Relaxed structures: CoNiB

Biaxial strain was applied to CoNiB in the (100) plane. Positive strain is tensile. Indices refer to the conventional cell of the ordered crystal (Aem2). On the tetragonal axes of the simpler crystal in which Co and Ni aren't told apart, (100) is of the type {110}. The atoms and the rest of the lattice relaxed, so that the only stress is the imposed one.

CoNiB (Aem2), -1.5% biaxial strain in the (100) plane, spin-polarized, relaxed in PBEsol (VASP):
{"group": "Aem2", "cell": {"a": 7.057, "b": 4.087, "c": 6.868}, "sites": [["B", "4a", 0, 0, 0.2483], ["B", "4b", 0.5, 0, 0.2487], ["Co", "4c", 0.2486, 0.25, 0.1685], ["Co", "4c", 0.4183, 0.25, 0.4993], ["Ni", "4c", 0.0872, 0.25, 0.4997], ["Ni", "4c", 0.2499, 0.25, 0.8355]]}

CoNiB (Aem2), -0.75% biaxial strain in the (100) plane, spin-polarized, relaxed in PBEsol (VASP):
{"group": "Aem2", "cell": {"a": 7.009, "b": 4.118, "c": 6.921}, "sites": [["B", "4a", 0, 0, 0.2482], ["B", "4b", 0.5, 0, 0.2487], ["Co", "4c", 0.2488, 0.25, 0.1687], ["Co", "4c", 0.419, 0.25, 0.4993], ["Ni", "4c", 0.0863, 0.25, 0.4997], ["Ni", "4c", 0.2499, 0.25, 0.8355]]}

CoNiB (Aem2), +0.75% biaxial strain in the (100) plane, spin-polarized, relaxed in PBEsol (VASP):
{"group": "Aem2", "cell": {"a": 6.916, "b": 4.18, "c": 7.025}, "sites": [["B", "4a", 0, 0, 0.2478], ["B", "4b", 0.5, 0, 0.2489], ["Co", "4c", 0.2491, 0.25, 0.1691], ["Co", "4c", 0.4206, 0.25, 0.4994], ["Ni", "4c", 0.0846, 0.25, 0.4995], ["Ni", "4c", 0.2498, 0.25, 0.8353]]}

CoNiB (Aem2), +1.5% biaxial strain in the (100) plane, other dimensions held, spin-polarized, relaxed in PBEsol (VASP):
{"group": "Aem2", "cell": {"a": 6.962, "b": 4.211, "c": 7.078}, "sites": [["B", "4a", 0, 0, 0.2479], ["B", "4b", 0.5, 0, 0.2487], ["Co", "4c", 0.249, 0.25, 0.1697], ["Co", "4c", 0.4211, 0.25, 0.4991], ["Ni", "4c", 0.084, 0.25, 0.4996], ["Ni", "4c", 0.2499, 0.25, 0.835]]}
